Relaxed structures: MnAl3

Films of MnAl3 with (100) faces were cut to different thicknesses. Each has the bulk's composition, and bare surfaces. The in-plane lattice was held at the bulk's, and all atoms relaxed.

The (100) surface of MnAl3 (P42/mnm), 6.2 Å film, spin-polarized, relaxed in r2SCAN:
16
Lattice="6.222 0 0 0 6.6084 0 0 0 18.1404" pbc="T T F"
Mn 2.246 3.304 6.369
Al 4.104 1.282 6.855
Al 4.104 5.326 6.855
Al 6.109 3.304 7.264
Al 0.329 0 7.463
Mn 3.935 3.304 8.198
Al 2.031 1.793 8.712
Al 2.031 4.815 8.712
Al 5.142 1.511 9.429
Al 5.142 5.097 9.429
Mn 0.824 0 9.942
Al 3.44 3.304 10.678
Al 2.998 0 10.876
Al 0.992 2.022 11.286
Al 0.992 4.586 11.286
Mn 5.357 0 11.771

The (100) surface of MnAl3 (P42/mnm), 6.2 Å film, spin-polarized, relaxed in PBEsol:
16
Lattice="6.1978 0 0 0 6.6121 0 0 0 18.1404" pbc="T T F"
Mn 2.342 3.306 6.713
Al 4.03 1.322 6.818
Al 4.03 5.29 6.818
Al 6.118 3.306 7.34
Al 0.337 0 7.387
Mn 3.91 3.306 8.3
Al 2.013 1.775 8.717
Al 2.013 4.838 8.717
Al 5.111 1.531 9.423
Al 5.111 5.081 9.423
Mn 0.811 0 9.84
Al 3.019 0 10.8
Al 3.436 3.306 10.753
Al 0.931 1.984 11.322
Al 0.931 4.628 11.322
Mn 5.441 0 11.428

The (100) surface of MnAl3 (P42/mnm), 9.3 Å film, spin-polarized, relaxed in PBEsol:
24
Lattice="6.1978 0 0 0 6.6121 0 0 0 21.2398" pbc="T T F"
Mn 2.318 3.306 6.716
Al 4.022 1.322 6.902
Al 4.022 5.29 6.902
Al 6.063 3.306 7.272
Al 0.23 0 7.394
Mn 3.853 3.306 8.36
Al 1.916 1.759 8.657
Al 1.916 4.853 8.657
Al 5.19 1.674 9.541
Al 5.19 4.938 9.541
Mn 0.806 0 9.859
Al 3.099 0 10.62
Al 3.099 3.306 10.62
Mn 5.392 0 11.381
Al 1.008 1.674 11.699
Al 1.008 4.938 11.699
Al 4.282 1.759 12.583
Al 4.282 4.853 12.583
Mn 2.345 3.306 12.88
Al 5.968 0 13.845
Al 0.135 3.306 13.968
Al 2.176 1.322 14.338
Al 2.176 5.29 14.338
Mn 3.88 3.306 14.524

The (100) surface of MnAl3 (P42/mnm), 12.4 Å film, spin-polarized, relaxed in r2SCAN:
32
Lattice="6.222 0 0 0 6.6084 0 0 0 24.3391" pbc="T T F"
Mn 2.257 3.304 6.399
Al 4.111 1.289 6.938
Al 4.111 5.32 6.938
Al 6.093 3.304 7.332
Al 0.279 0 7.408
Mn 3.906 3.304 8.314
Al 1.957 1.82 8.654
Al 1.957 4.789 8.654
Al 5.225 1.594 9.531
Al 5.225 5.014 9.531
Mn 0.882 0 9.791
Al 3.133 0 10.601
Al 3.187 3.304 10.65
Mn 5.375 0 11.469
Al 1.039 1.637 11.634
Al 1.039 4.971 11.634
Al 4.15 1.667 12.705
Al 4.15 4.942 12.705
Mn 2.264 3.304 12.871
Al 0.076 0 13.689
Al 0.022 3.304 13.738
Mn 3.993 3.304 14.548
Al 2.114 1.71 14.808
Al 2.114 4.899 14.808
Al 5.068 1.484 15.685
Al 5.068 5.124 15.685
Mn 0.795 0 16.025
Al 3.39 3.304 16.931
Al 2.982 0 17.007
Al 1 2.016 17.401
Al 1 4.593 17.401
Mn 5.368 0 17.94

The (100) surface of MnAl3 (P42/mnm), 12.4 Å film, spin-polarized, relaxed in PBEsol:
32
Lattice="6.1978 0 0 0 6.6121 0 0 0 24.3391" pbc="T T F"
Mn 2.344 3.306 6.742
Al 4.048 1.322 6.917
Al 4.048 5.29 6.917
Al 6.093 3.306 7.306
Al 0.265 0 7.405
Mn 3.883 3.306 8.369
Al 1.938 1.781 8.68
Al 1.938 4.832 8.68
Al 5.21 1.648 9.557
Al 5.21 4.964 9.557
Mn 0.844 0 9.836
Al 3.119 0 10.584
Al 3.192 3.306 10.664
Mn 5.373 0 11.451
Al 1.039 1.667 11.638
Al 1.039 4.945 11.638
Al 4.138 1.639 12.701
Al 4.138 4.973 12.701
Mn 2.275 3.306 12.889
Al 0.093 0 13.675
Al 0.02 3.306 13.755
Mn 3.943 3.306 14.503
Al 2.111 1.658 14.783
Al 2.111 4.954 14.783
Al 5.037 1.526 15.66
Al 5.037 5.087 15.66
Mn 0.784 0 15.971
Al 3.364 3.306 16.934
Al 2.994 0 17.033
Al 0.949 1.984 17.422
Al 0.949 4.628 17.422
Mn 5.443 0 17.597

The (100) surface of MnAl3 (P42/mnm), 15.5 Å film, spin-polarized, relaxed in r2SCAN:
40
Lattice="6.222 0 0 0 6.6084 0 0 0 27.4385" pbc="T T F"
Mn 2.235 3.304 6.394
Al 4.091 1.287 6.937
Al 4.091 5.321 6.937
Al 6.074 3.304 7.333
Al 0.259 0 7.402
Mn 3.885 3.304 8.305
Al 1.934 1.82 8.65
Al 1.934 4.789 8.65
Al 5.204 1.597 9.531
Al 5.204 5.011 9.531
Mn 0.856 0 9.792
Al 3.113 0 10.604
Al 3.169 3.304 10.635
Mn 5.346 0 11.476
Al 1.017 1.625 11.637
Al 1.017 4.983 11.637
Al 4.134 1.68 12.703
Al 4.134 4.928 12.703
Mn 2.248 3.304 12.857
Al 0 0 13.719
Al 0 3.304 13.719
Mn 3.974 3.304 14.582
Al 2.088 1.68 14.735
Al 2.088 4.928 14.735
Al 5.206 1.625 15.802
Al 5.206 4.983 15.802
Mn 0.876 0 15.962
Al 3.109 0 16.834
Al 3.053 3.304 16.803
Mn 5.366 0 17.647
Al 1.018 1.597 17.907
Al 1.018 5.011 17.907
Al 4.288 1.82 18.788
Al 4.288 4.789 18.788
Mn 2.337 3.304 19.133
Al 5.963 0 20.036
Al 0.148 3.304 20.106
Al 2.131 1.287 20.501
Al 2.131 5.321 20.501
Mn 3.987 3.304 21.044

The (100) surface of MnAl3 (P42/mnm), 15.5 Å film, spin-polarized, relaxed in PBEsol:
40
Lattice="6.1978 0 0 0 6.6121 0 0 0 27.4385" pbc="T T F"
Mn 2.327 3.306 6.736
Al 4.041 1.325 6.911
Al 4.041 5.287 6.911
Al 6.08 3.306 7.312
Al 0.251 0 7.404
Mn 3.869 3.306 8.362
Al 1.927 1.777 8.679
Al 1.927 4.835 8.679
Al 5.193 1.642 9.562
Al 5.193 4.97 9.562
Mn 0.83 0 9.829
Al 3.099 0 10.599
Al 3.175 3.306 10.657
Mn 5.343 0 11.467
Al 1.021 1.642 11.648
Al 1.021 4.97 11.648
Al 4.12 1.665 12.708
Al 4.12 4.947 12.708
Mn 2.25 3.306 12.869
Al 0 0 13.719
Al 0 3.306 13.719
Mn 3.948 3.306 14.57
Al 2.078 1.665 14.731
Al 2.078 4.947 14.731
Al 5.177 1.642 15.79
Al 5.177 4.97 15.79
Mn 0.855 0 15.971
Al 3.099 0 16.839
Al 3.023 3.306 16.782
Mn 5.368 0 17.609
Al 1.005 1.642 17.877
Al 1.005 4.97 17.877
Al 4.271 1.777 18.76
Al 4.271 4.835 18.76
Mn 2.329 3.306 19.077
Al 5.947 0 20.034
Al 0.118 3.306 20.127
Al 2.156 1.325 20.527
Al 2.156 5.287 20.527
Mn 3.871 3.306 20.702
